Crystal record: MoWNi6Ga4 (I4/mmm)

This crystal was modelled from WCo3Ga2 (P4/mmm) by replacing Co by Ni, then replacing 50% of the W by Mo in an ordered pattern.

Method
Structure relaxed by r2SCAN in the program VASP. Relaxed separately: PBEsol (VASP) and the machine-learned potential MACE-MPA-0.

Computing times, on virtual CPUs of a shared AMD EPYC server
Method | k-points | One run
r2SCAN (VASP) | 8×8×8 | 3.6 min on 12 CPUs
PBEsol (VASP) | 8×8×8 | 3 min on 4 CPUs
TM (VASP) | 8×8×8 | 5.5 min on 8 CPUs
MACE-MPA-0 | n/a | under 1 s on 1 CPU
One run is the wall time to compute the 12-atom cell from scratch, at fixed geometry with those k-points, plus any analysis of its bands, orbitals and charges, which differs between methods.

The properties listed below are for a state with no moment on Ni. The density of states is a broadened average over interpolated bands, and can be 20% or more from the value at the Fermi level itself. The k-mesh alone can make changes of about 3% in the density of states, so its trend here is hardly resolved.

Structure
The crystal is tetragonal, I4/mmm (No. 139), with a = 3.858 Å, c = 19.745 Å. Its sites are Ni 4d (0, 1/2, 1/4), 8g (0, 1/2, 0.0907); Ga 4e (0, 0, 0.1697), 4e (0, 0, 0.3298); Mo 2a (0, 0, 0); W 2b (0, 0, 1/2).

Properties
Property | r2SCAN | PBEsol | MACE-MPA-0
Formation energy (eV/atom) | −0.226 | −0.277 | −0.247
Volume per atom (Å³) | 12.25 | 12.15 | 12.61
Bulk modulus (GPa) | n/a | n/a | 192
Density of states within 0.4 eV of E_F (states/eV per atom) | 0.64 | 0.66 | n/a

It has no band gap in r2SCAN.

Stability
At 0 K, MACE-MPA-0 finds no imaginary vibration in a supercell of 48 atoms.